Relaxed structures: GaN

In GaN, a fraction x of the N atoms was replaced by P. Every composition used one cell of 8 atoms with 4 of these sites, and the atoms and the lattice relaxed.

Ga2PN (Cm), relaxed in LDA (GPAW):
{"group": "Cm", "cell": {"a": 12.896, "b": 3.517, "c": 6.084, "beta": 116.97}, "sites": [["Ga", "2a", 0.0003, 0.5, 0.14], ["Ga", "2a", 0.0028, 0, 0.6895], ["Ga", "2a", 0.23, 0.5, 0.0292], ["Ga", "2a", 0.269, 0, 0.6381], ["N", "2a", 0.1789, 0, 0.8436], ["N", "2a", 0.4471, 0, 0.7814], ["P", "2a", 0.1973, 0.5, 0.3737], ["P", "2a", 0.4282, 0.5, 0.258]]}

Ga4P3N (Cm), relaxed in r2SCAN (VASP):
{"group": "Cm", "cell": {"a": 13.698, "b": 3.693, "c": 6.375, "beta": 117.7}, "sites": [["Ga", "2a", 0.2497, 0.5, 0.419], ["Ga", "2a", 0.2698, 0, 0.9325], ["Ga", "2a", 0.4865, 0.5, 0.2928], ["Ga", "2a", 0.4976, 0, 0.863], ["N", "2a", 0.4369, 0, 0.0983], ["P", "2a", 0.1805, 0, 0.5139], ["P", "2a", 0.194, 0.5, 0.0231], ["P", "2a", 0.4385, 0.5, 0.6111]]}

Ga4P3N (Cm), relaxed in PBEsol (VASP):
{"group": "Cm", "cell": {"a": 13.661, "b": 3.682, "c": 6.357, "beta": 117.69}, "sites": [["Ga", "2a", 0.2497, 0.5, 0.4197], ["Ga", "2a", 0.2706, 0, 0.9331], ["Ga", "2a", 0.4857, 0.5, 0.2908], ["Ga", "2a", 0.4977, 0, 0.8636], ["N", "2a", 0.4371, 0, 0.0984], ["P", "2a", 0.1798, 0, 0.5141], ["P", "2a", 0.1941, 0.5, 0.023], ["P", "2a", 0.4388, 0.5, 0.6109]]}

Ga4P3N (Cm), relaxed in LDA (GPAW):
{"group": "Cm", "cell": {"a": 13.668, "b": 3.675, "c": 6.357, "beta": 117.71}, "sites": [["Ga", "2a", 0.2498, 0.5, 0.4203], ["Ga", "2a", 0.2707, 0, 0.9329], ["Ga", "2a", 0.4851, 0.5, 0.2892], ["Ga", "2a", 0.4981, 0, 0.8639], ["N", "2a", 0.4377, 0, 0.0998], ["P", "2a", 0.179, 0, 0.5144], ["P", "2a", 0.194, 0.5, 0.0229], ["P", "2a", 0.4391, 0.5, 0.6103]]}

GaP (Cmc21), relaxed in LDA (GPAW):
{"group": "Cmc2_1", "cell": {"a": 3.831, "b": 6.634, "c": 6.315}, "sites": [["Ga", "4a", 0, 0.3334, 0.4985], ["P", "4a", 0, 0.3333, 0.1247]]}
